Relaxed structures: Li2SrCaSb2

In Li2SrCaSb2, every Sb atom was replaced by As or Bi. Each began in the structure of Li2SrCaSb2, and the atoms and the lattice relaxed within its symmetry.

Li2SrCaSb2 (P-3m1), relaxed in PBEsol (VASP):
{"group": "P-3m1", "cell": {"a": 4.736, "c": 7.846}, "sites": [["Ca", "1b", 0, 0, 0.5], ["Li", "2d", "1/3", "2/3", 0.3072], ["Sb", "2d", "1/3", "2/3", 0.7329], ["Sr", "1a", 0, 0, 0]]}

Li2SrCaSb2 (P-3m1), relaxed in r2SCAN (VASP):
{"group": "P-3m1", "cell": {"a": 4.771, "c": 8.013}, "sites": [["Ca", "1b", 0, 0, 0.5], ["Li", "2d", "1/3", "2/3", 0.3077], ["Sb", "2d", "1/3", "2/3", 0.7326], ["Sr", "1a", 0, 0, 0]]}

Li2SrCaAs2 (P-3m1), unstable to distortion according to a learned potential, relaxed in PBEsol (VASP):
{"group": "P-3m1", "cell": {"a": 4.42, "c": 7.632}, "sites": [["As", "2d", "1/3", "2/3", 0.7327], ["Ca", "1b", 0, 0, 0.5], ["Li", "2d", "1/3", "2/3", 0.291], ["Sr", "1a", 0, 0, 0]]}

Li2SrCaAs2 (P-3m1), unstable to distortion according to a learned potential, relaxed in r2SCAN (VASP):
{"group": "P-3m1", "cell": {"a": 4.438, "c": 7.759}, "sites": [["As", "2d", "1/3", "2/3", 0.7322], ["Ca", "1b", 0, 0, 0.5], ["Li", "2d", "1/3", "2/3", 0.2941], ["Sr", "1a", 0, 0, 0]]}

Li2SrCaBi2 (P-3m1), relaxed in PBEsol (VASP):
{"group": "P-3m1", "cell": {"a": 4.831, "c": 7.943}, "sites": [["Bi", "2d", "1/3", "2/3", 0.7346], ["Ca", "1b", 0, 0, 0.5], ["Li", "2d", "1/3", "2/3", 0.3094], ["Sr", "1a", 0, 0, 0]]}

Li2SrCaBi2 (P-3m1), relaxed in r2SCAN (VASP):
{"group": "P-3m1", "cell": {"a": 4.86, "c": 8.083}, "sites": [["Bi", "2d", "1/3", "2/3", 0.7336], ["Ca", "1b", 0, 0, 0.5], ["Li", "2d", "1/3", "2/3", 0.3156], ["Sr", "1a", 0, 0, 0]]}

Li2SrCaBi2 (P-3m1), held on the lattice of Li2SrCaSb2, relaxed in HSE06 (VASP):
{"group": "P-3m1", "cell": {"a": 4.754, "c": 8.038}, "sites": [["Bi", "2d", "1/3", "2/3", 0.7357], ["Ca", "1b", 0, 0, 0.5], ["Li", "2d", "1/3", "2/3", 0.3032], ["Sr", "1a", 0, 0, 0]]}

Li2SrCaBi2 (P-3m1), held on the lattice of Li2SrCaSb2, relaxed in PBEsol (VASP):
{"group": "P-3m1", "cell": {"a": 4.736, "c": 7.846}, "sites": [["Bi", "2d", "1/3", "2/3", 0.7358], ["Ca", "1b", 0, 0, 0.5], ["Li", "2d", "1/3", "2/3", 0.309], ["Sr", "1a", 0, 0, 0]]}

Li2SrCaBi2 (P-3m1), held on the lattice of Li2SrCaSb2, relaxed in r2SCAN (VASP):
{"group": "P-3m1", "cell": {"a": 4.768, "c": 8.028}, "sites": [["Bi", "2d", "1/3", "2/3", 0.7355], ["Ca", "1b", 0, 0, 0.5], ["Li", "2d", "1/3", "2/3", 0.3032], ["Sr", "1a", 0, 0, 0]]}
